Relaxed structures: Cd4Hg2SSe5

In Cd4Hg2SSe5, one Hg atom in 4 (site 1 of 2) was replaced by Al or As. All runs used one cell of 24 atoms, in which the atoms and the lattice relaxed.

Al substituting for Hg (site 1 of 2) in Cd4Hg2SSe5 (R3), 1 in 4, relaxed in r2SCAN:
24
Lattice="-3.7387 6.4756 0 3.7387 6.4756 0 0 -4.317 -13.9831" pbc="T T T"
Cd 0 4.317 -13.74
Se 0 8.634 -11.411
Se 0 0 -11.328
S 0 4.317 -11.185
Cd 1.262 2.183 -10.493
Cd -2.479 4.291 -10.493
Cd 1.217 6.477 -10.493
Se 1.478 1.996 -7.802
Se -2.749 4.197 -7.802
Se 1.271 6.758 -7.802
Hg 0 4.317 -7.124
Al 0 8.634 -7.014
Cd 0 0 -6.823
Se 0 8.634 -4.581
S 0 0 -4.292
Se 0 4.317 -4.345
Cd 1.225 2.125 -3.545
Cd -2.511 4.352 -3.545
Cd 1.285 6.474 -3.545
Se 1.339 2.161 -0.89
Se -2.536 4.235 -0.89
Se 1.197 6.555 -0.89
Hg 0 0 -0.136
Hg 0 4.317 -0.074

Al substituting for Hg (site 1 of 2) in Cd4Hg2SSe5 (R3), 1 in 4, relaxed in PBEsol:
24
Lattice="-3.7024 6.4128 0 3.7024 6.4128 0 0 -4.2752 -13.9385" pbc="T T T"
Cd 0 4.275 -13.732
Se 0 8.55 -11.358
Se 0 0 -11.296
S 0 4.275 -11.193
Cd 1.237 2.175 -10.475
Cd -2.437 4.254 -10.475
Cd 1.2 6.396 -10.475
Se 1.409 2.08 -7.786
Se -2.606 4.152 -7.786
Se 1.197 6.593 -7.786
Al 0 8.55 -7.012
Cd 0 0 -6.867
Hg 0 4.275 -6.917
Se 0 8.55 -4.576
S 0 0 -4.342
Se 0 4.275 -4.262
Cd 1.226 2.065 -3.527
Cd -2.527 4.319 -3.527
Cd 1.301 6.442 -3.527
Se 1.315 2.136 -0.899
Se -2.51 4.206 -0.899
Se 1.195 6.484 -0.899
Hg 0 0 -0.094
Hg 0 4.275 -0.06

Al substituting for Hg (site 1 of 2) in Cd4Hg2SSe5 (R3), 1 in 4, relaxed in r2SCAN+D3(BJ)-ATM:
24
Lattice="-3.7223 6.4473 0 3.7223 6.4473 0 0 -4.2982 -13.917" pbc="T T T"
Cd 0 4.298 -13.66
Se 0 8.596 -11.366
Se 0 0 -11.272
S 0 4.298 -11.118
Cd 1.26 2.172 -10.44
Cd -2.472 4.271 -10.44
Cd 1.212 6.453 -10.44
Se 1.472 1.978 -7.763
Se -2.745 4.183 -7.763
Se 1.273 6.733 -7.763
Hg 0 4.298 -7.136
Al 0 8.596 -6.974
Cd 0 0 -6.773
Se 0 8.596 -4.552
Se 0 4.298 -4.353
S 0 0 -4.256
Cd 1.218 2.126 -3.529
Cd -2.49 4.329 -3.529
Cd 1.272 6.439 -3.529
Se 1.338 2.156 -0.885
Se -2.525 4.211 -0.885
Se 1.187 6.528 -0.885
Hg 0 0 -0.151
Hg 0 4.298 -0.069

As substituting for Hg (site 1 of 2) in Cd4Hg2SSe5 (R3), 1 in 4, relaxed in r2SCAN:
24
Lattice="-3.742 6.4813 0 3.742 6.4813 0 0 -4.3209 -14.2226" pbc="T T T"
Hg 0 8.642 -14.198
Cd 0 4.321 -14.113
Se 0 0 -11.577
S 0 4.321 -11.532
Se 0 8.642 -11.522
Cd 1.204 2.206 -10.741
Cd -2.434 4.336 -10.741
Cd 1.23 6.421 -10.741
Se 1.314 2.089 -8.036
Se -2.59 4.299 -8.036
Se 1.276 6.574 -8.036
Hg 0 4.321 -7.101
As 0 8.642 -7.141
Cd 0 0 -6.97
S 0 0 -4.426
Se 0 4.321 -4.382
Se 0 8.642 -4.358
Cd 1.203 2.098 -3.549
Cd -2.527 4.391 -3.549
Cd 1.324 6.474 -3.549
Se 1.287 2.141 -0.888
Se -2.531 4.296 -0.888
Se 1.244 6.525 -0.888
Hg 0 4.321 -0.083

As substituting for Hg (site 1 of 2) in Cd4Hg2SSe5 (R3), 1 in 4, relaxed in PBEsol:
24
Lattice="-3.7119 6.4291 0 3.7119 6.4291 0 0 -4.2861 -14.0683" pbc="T T T"
Cd 0 4.286 -13.968
Hg 0 8.572 -14.038
Se 0 0 -11.447
S 0 4.286 -11.416
Se 0 8.572 -11.39
Cd 1.19 2.194 -10.615
Cd -2.407 4.302 -10.615
Cd 1.217 6.363 -10.615
Se 1.277 2.092 -7.939
Se -2.538 4.278 -7.939
Se 1.262 6.489 -7.939
Hg 0 4.286 -7.018
As 0 8.572 -7.043
Cd 0 0 -6.909
S 0 0 -4.384
Se 0 4.286 -4.338
Se 0 8.572 -4.33
Cd 1.189 2.076 -3.52
Cd -2.509 4.362 -3.52
Cd 1.32 6.421 -3.52
Se 1.274 2.124 -0.885
Se -2.509 4.264 -0.885
Se 1.235 6.47 -0.885
Hg 0 4.286 -0.071

As substituting for Hg (site 1 of 2) in Cd4Hg2SSe5 (R3), 1 in 4, relaxed in r2SCAN+D3(BJ)-ATM:
24
Lattice="-3.7261 6.4538 0 3.7261 6.4538 0 0 -4.3025 -14.1613" pbc="T T T"
Hg 0 8.605 -14.128
Cd 0 4.303 -14.048
Se 0 0 -11.533
S 0 4.303 -11.481
Se 0 8.605 -11.465
Cd 1.196 2.195 -10.693
Cd -2.423 4.321 -10.693
Cd 1.227 6.392 -10.693
Se 1.301 2.082 -8.002
Se -2.574 4.286 -8.002
Se 1.273 6.54 -8.002
Hg 0 4.303 -7.066
As 0 8.605 -7.112
Cd 0 0 -6.94
S 0 0 -4.408
Se 0 4.303 -4.362
Se 0 8.605 -4.347
Cd 1.199 2.087 -3.535
Cd -2.518 4.372 -3.535
Cd 1.319 6.448 -3.535
Se 1.283 2.13 -0.885
Se -2.523 4.278 -0.885
Se 1.24 6.5 -0.885
Hg 0 4.303 -0.089
